Relaxed structures: ZrS2

In ZrS2, every S atom was replaced by Se or Te. Each began in the structure of ZrS2, and the atoms and the lattice relaxed within its symmetry.

ZrS2 (P21/m), relaxed in SCAN (VASP):
{"group": "P2_1/m", "cell": {"a": 5.093, "b": 3.842, "c": 6.593, "beta": 107.97}, "sites": [["S", "2e", 0.2677, 0.25, 0.0659], ["S", "2e", 0.2747, 0.25, 0.5682], ["Zr", "2e", 0.1403, 0.75, 0.2738]]}

ZrS2 (P21/m), relaxed in HSEsol (VASP):
{"group": "P2_1/m", "cell": {"a": 5.032, "b": 3.79, "c": 6.52, "beta": 108.22}, "sites": [["S", "2e", 0.2727, 0.25, 0.0655], ["S", "2e", 0.2769, 0.25, 0.5691], ["Zr", "2e", 0.1405, 0.75, 0.2734]]}

ZrS2 (P21/m), relaxed in BLYP (SIESTA):
{"group": "P2_1/m", "cell": {"a": 5.216, "b": 3.948, "c": 6.714, "beta": 107.52}, "sites": [["S", "2e", 0.2615, 0.25, 0.0677], ["S", "2e", 0.2723, 0.25, 0.5655], ["Zr", "2e", 0.1367, 0.75, 0.2738]]}

ZrSe2 (P21/m), relaxed in HSEsol (VASP):
{"group": "P2_1/m", "cell": {"a": 5.316, "b": 3.908, "c": 6.861, "beta": 108.27}, "sites": [["Se", "2e", 0.2776, 0.25, 0.0641], ["Se", "2e", 0.2793, 0.25, 0.5704], ["Zr", "2e", 0.1369, 0.75, 0.2731]]}

ZrSe2 (P21/m), relaxed in HSE06 (VASP):
{"group": "P2_1/m", "cell": {"a": 5.376, "b": 3.957, "c": 6.911, "beta": 108.12}, "sites": [["Se", "2e", 0.2732, 0.25, 0.065], ["Se", "2e", 0.2776, 0.25, 0.5691], ["Zr", "2e", 0.136, 0.75, 0.2735]]}

ZrTe2 (P21/m), relaxed in SCAN (VASP):
{"group": "P2_1/m", "cell": {"a": 5.786, "b": 4.216, "c": 7.607, "beta": 107.9}, "sites": [["Te", "2e", 0.2711, 0.25, 0.0634], ["Te", "2e", 0.2824, 0.25, 0.5707], ["Zr", "2e", 0.1364, 0.75, 0.2771]]}

ZrTe2 (P21/m), relaxed in HSEsol (VASP):
{"group": "P2_1/m", "cell": {"a": 5.717, "b": 4.134, "c": 7.521, "beta": 108.17}, "sites": [["Te", "2e", 0.2769, 0.25, 0.0623], ["Te", "2e", 0.2841, 0.25, 0.5725], ["Zr", "2e", 0.1373, 0.75, 0.2765]]}

ZrTe2 (P21/m), relaxed in HSE06 (VASP):
{"group": "P2_1/m", "cell": {"a": 5.778, "b": 4.199, "c": 7.571, "beta": 108.09}, "sites": [["Te", "2e", 0.2734, 0.25, 0.0633], ["Te", "2e", 0.2822, 0.25, 0.5709], ["Zr", "2e", 0.1369, 0.75, 0.2764]]}

ZrSe2 (P21/m), held on the lattice of ZrS2, relaxed in HSEsol (VASP):
{"group": "P2_1/m", "cell": {"a": 5.032, "b": 3.79, "c": 6.52, "beta": 108.22}, "sites": [["Se", "2e", 0.2851, 0.25, 0.5747], ["Se", "2e", 0.2996, 0.25, 0.0633], ["Zr", "2e", 0.1365, 0.75, 0.2699]]}

ZrSe2 (P21/m), held on the lattice of ZrS2, relaxed in HSE06 (VASP):
{"group": "P2_1/m", "cell": {"a": 5.077, "b": 3.835, "c": 6.567, "beta": 108.11}, "sites": [["Se", "2e", 0.2836, 0.25, 0.5736], ["Se", "2e", 0.2962, 0.25, 0.0632], ["Zr", "2e", 0.1374, 0.75, 0.2703]]}

ZrSe2 (P21/m), held on the lattice of ZrS2, relaxed in BLYP (SIESTA):
{"group": "P2_1/m", "cell": {"a": 5.225, "b": 3.945, "c": 6.712, "beta": 107.48}, "sites": [["Se", "2e", 0.2804, 0.25, 0.5719], ["Se", "2e", 0.2872, 0.25, 0.0622], ["Zr", "2e", 0.1386, 0.75, 0.2716]]}
